Relaxed structures: Ta2Pt2Se5Te3

One point defect at a time was put into Ta2Pt2Se5Te3: Se-on-Te antisite (site 2 of 3); Li interstitial. The perfect cell has 36 atoms. Its lattice was held, and the atoms relaxed.

A neutral Se-on-Te antisite (site 2 of 3) in Ta2Pt2Se5Te3 (P3m1), 36-atom cell, relaxed in r2SCAN+D3(BJ):
{"group": "P31m", "cell": {"a": 6.398, "c": 24.379}, "sites": [["Pt", "3c", 0, 0.6667, 0.2514], ["Pt", "3c", 0, 0.6667, 0.0061], ["Se", "1a", 0, 0, 0.1974], ["Se", "1a", 0, 0, 0.4255], ["Se", "1a", 0, 0, 0.687], ["Se", "1a", 0, 0, 0.9499], ["Se", "2b", "1/3", "2/3", 0.1974], ["Se", "2b", "1/3", "2/3", 0.4251], ["Se", "2b", "1/3", "2/3", 0.95], ["Se", "3c", 0, 0.3321, 0.5517], ["Se", "3c", 0, 0.3334, 0.3055], ["Ta", "3c", 0, 0.6648, 0.4885], ["Ta", "3c", 0, 0.6748, 0.7508], ["Te", "2b", "1/3", "2/3", 0.6776], ["Te", "3c", 0, 0.3335, 0.0679], ["Te", "3c", 0, 0.3373, 0.8247]]}

A neutral Se-on-Te antisite (site 2 of 3) in Ta2Pt2Se5Te3 (P3m1), 36-atom cell, relaxed in rVV10:
{"group": "P31m", "cell": {"a": 6.531, "c": 24.23}, "sites": [["Pt", "3c", 0, 0.6666, 0.25], ["Pt", "3c", 0, 0.6668, 0.0072], ["Se", "1a", 0, 0, 0.1945], ["Se", "1a", 0, 0, 0.4248], ["Se", "1a", 0, 0, 0.6855], ["Se", "1a", 0, 0, 0.9495], ["Se", "2b", "1/3", "2/3", 0.1945], ["Se", "2b", "1/3", "2/3", 0.4229], ["Se", "2b", "1/3", "2/3", 0.9497], ["Se", "3c", 0, 0.3304, 0.5524], ["Se", "3c", 0, 0.3334, 0.3058], ["Ta", "3c", 0, 0.6591, 0.488], ["Ta", "3c", 0, 0.6781, 0.7514], ["Te", "2b", "1/3", "2/3", 0.6771], ["Te", "3c", 0, 0.3336, 0.0709], ["Te", "3c", 0, 0.3385, 0.8267]]}

A neutral Li interstitial in Ta2Pt2Se5Te3 (P3m1), 36-atom cell, relaxed in r2SCAN+D3(BJ):
{"group": "P31m", "cell": {"a": 6.398, "c": 24.379}, "sites": [["Li", "1a", 0, 0, 0.6092], ["Pt", "1a", 0, 0, 0.0079], ["Pt", "1a", 0, 0, 0.249], ["Pt", "2b", "1/3", "2/3", 0.0079], ["Pt", "2b", "1/3", "2/3", 0.2491], ["Se", "3c", 0, 0.3334, 0.952], ["Se", "3c", 0, 0.3334, 0.1952], ["Se", "3c", 0, 0.3338, 0.4202], ["Se", "3c", 0, 0.6638, 0.547], ["Se", "3c", 0, 0.6667, 0.3031], ["Ta", "1a", 0, 0, 0.4824], ["Ta", "1a", 0, 0, 0.7578], ["Ta", "2b", "1/3", "2/3", 0.4833], ["Ta", "2b", "1/3", "2/3", 0.7588], ["Te", "3c", 0, 0.3387, 0.6845], ["Te", "3c", 0, 0.6667, 0.0698], ["Te", "3c", 0, 0.6678, 0.8317]]}

A neutral Li interstitial in Ta2Pt2Se5Te3 (P3m1), 36-atom cell, relaxed in rVV10:
{"group": "P31m", "cell": {"a": 6.531, "c": 24.23}, "sites": [["Li", "1a", 0, 0, 0.609], ["Pt", "1a", 0, 0, 0.0096], ["Pt", "1a", 0, 0, 0.2475], ["Pt", "2b", "1/3", "2/3", 0.0096], ["Pt", "2b", "1/3", "2/3", 0.2475], ["Se", "3c", 0, 0.3333, 0.9522], ["Se", "3c", 0, 0.3334, 0.1922], ["Se", "3c", 0, 0.3339, 0.4181], ["Se", "3c", 0, 0.6635, 0.5472], ["Se", "3c", 0, 0.6666, 0.3032], ["Ta", "1a", 0, 0, 0.4811], ["Ta", "1a", 0, 0, 0.7584], ["Ta", "2b", "1/3", "2/3", 0.4825], ["Ta", "2b", "1/3", "2/3", 0.7597], ["Te", "3c", 0, 0.3397, 0.6838], ["Te", "3c", 0, 0.6666, 0.0732], ["Te", "3c", 0, 0.6681, 0.8338]]}
